Relaxed structures: NbMoN2

One point defect at a time was put into NbMoN2: Nb vacancy; Mo-on-Nb antisite. The perfect cell has 36 atoms. Its lattice was held, and the atoms relaxed.

A neutral Nb vacancy in NbMoN2 (P-6m2), 36-atom cell, relaxed in PBEsol (VASP):
{"group": "R3m", "cell": {"a": 8.796, "c": 16.341}, "sites": [["Mo", "9b", 0.2186, 0.1093, 0.0527], ["Mo", "9b", 0.219, 0.1095, 0.724], ["Mo", "9b", 0.2208, 0.1104, 0.3897], ["N", "9b", 0.1026, 0.5513, 0.6442], ["N", "9b", 0.1029, 0.5515, 0.466], ["N", "9b", 0.1094, 0.5547, 0.1376], ["N", "9b", 0.1104, 0.2208, 0.1384], ["N", "9b", 0.1108, 0.2216, 0.6399], ["N", "9b", 0.111, 0.5555, 0.9738], ["Nb", "3a", 0, 0, 0.2226], ["Nb", "3a", 0, 0, 0.556], ["Nb", "18c", 0.001, 0.3314, 0.8889]]}

A neutral Mo-on-Nb antisite in NbMoN2 (P-6m2), 36-atom cell, relaxed in PBEsol (VASP):
{"group": "R3m", "cell": {"a": 8.796, "c": 16.341}, "sites": [["Mo", "3a", 0, 0, 0.8887], ["Mo", "9b", 0.2212, 0.1106, 0.3891], ["Mo", "9b", 0.2217, 0.1109, 0.0551], ["Mo", "9b", 0.222, 0.444, 0.3892], ["N", "9b", 0.1097, 0.2194, 0.9731], ["N", "9b", 0.1097, 0.2195, 0.8046], ["N", "9b", 0.1101, 0.5551, 0.804], ["N", "9b", 0.1104, 0.5552, 0.9737], ["N", "9b", 0.1106, 0.5553, 0.1376], ["N", "9b", 0.1107, 0.5553, 0.3071], ["Nb", "3a", 0, 0, 0.222], ["Nb", "3a", 0, 0, 0.5557], ["Nb", "18c", 0.0006, 0.3324, 0.8889]]}
